Computed properties of Zn6As2PBr3 (P1)

This crystal was built from Zn2AsBr (P2; itself made from HgS by substitution) by replacing 33.3% of the As by P in an ordered pattern.

Method
We optimised the atoms and lattice with plane-wave PBEsol in VASP. We then ran the hybrid HSEsol (VASP) and r2SCAN (GPAW) on the result.

Computing times, on virtual CPUs of a shared server
Method | k-points | One run
PBEsol (VASP) | 4×7×3 | not given
r2SCAN (GPAW) | 4×7×3 | 39 min on 8 CPUs
HSEsol (VASP) | 2×4×2 | not given
One run is the wall time to compute the 12-atom cell from scratch, at fixed geometry with those k-points, plus any analysis of its bands, orbitals and charges, which differs between methods.

A machine-learned potential finds that this structure, once disturbed, distorts and gains at least 13 meV per atom. The formation energy's elemental references include the Br2 molecule and orthorhombic P.

Properties
Property | Method and value
Band gap (eV) | PBEsol gives 0.35, HSEsol gives 1.06, r2SCAN gives 0.66
Formation energy (eV/atom) | PBEsol gives −0.359
Volume per atom (Å³) | PBEsol gives 21.86
Harmonic-mean electron mass (m_e) | PBEsol gives 0.429
Harmonic-mean hole mass (m_e) | PBEsol gives 0.44

In PBEsol the gap is indirect; the valence edge is mainly As p and Zn p. The machine-learned potential SevenNet-l3i5 has no result, as it relaxes the crystal to another structure.

Structure
The crystal is triclinic (P1). Its primitive cell in fractional coordinates:
a, b, c = 6.965, 4.049, 9.302 Å; α, β, γ = 90.16°, 90.33°, 89.85°
Zn 0.005 0.2876 0.504
Zn 0.2943 0.7426 0.7824
Zn 0.3155 0.349 0.1154
Zn 0.4944 0.2494 0.5027
Zn 0.6888 0.3449 0.8894
Zn 0.706 0.7263 0.2035
P 0.251 0.2398 0.6659
As 0.4964 0.9232 0.9972
As 0.7498 0.2243 0.336
Br 0.0011 0.5477 0.0004
Br 0.2498 0.6862 0.3269
Br 0.7478 0.679 0.6762